Crystal record: HfSnTe4 (C2/m)

HfSnTe4 was built from HfSnS4 (P-1) by replacing S by Te.

We optimised the atoms and lattice with plane-wave r2SCAN+D3(BJ) in VASP, keeping the symmetry. For comparison we relaxed it with rev-vdW-DF2 (VASP).

Computing times, on virtual CPUs of a shared Intel Xeon server
Method | k-points | One run
r2SCAN+D3(BJ) (VASP) | 9×6×9 | not given
r2SCAN+D3(BJ) (GPAW) | 9×6×9 | 13 min on 8 CPUs
rev-vdW-DF2 (VASP) | 9×6×9 | not given
r2SCAN (VASP) | 9×6×9 | not given
TM (VASP) | 9×6×9 | not given
HSE06+D3(BJ) (VASP) | 5×3×5 | not given
One run is the wall time to compute the 6-atom cell from scratch, at fixed geometry with those k-points, plus any analysis of its bands, orbitals and charges, which differs between methods.

The density of states is a broadened average over interpolated bands, and can be 20% or more from the value at the Fermi level itself.

Monoclinic, C2/m (No. 12), with a = 13.682 Å, b = 3.957 Å, c = 7.274 Å, β = 98.4°
Te 4i (0.1282, 0, 0.354), 4i (0.3723, 0, 0.125)
Sn 2d (0, 1/2, 1/2)
Hf 2a (0, 0, 0)

Property | Method and value
Formation energy (eV/atom) | r2SCAN+D3(BJ) gives −0.532, rev-vdW-DF2 gives −0.428
Volume per atom (Å³) | r2SCAN+D3(BJ) gives 32.46, rev-vdW-DF2 gives 32.15
Density of states at E_F (states/eV per atom) | r2SCAN+D3(BJ) gives 0.32, rev-vdW-DF2 gives 0.43

It has no band gap in r2SCAN+D3(BJ), and the states at the Fermi level are mainly Te p. With 13×7×13 k-points in place of 9×6×9, r2SCAN+D3(BJ) gives a density of states at E_F of 0.38 states/eV per atom.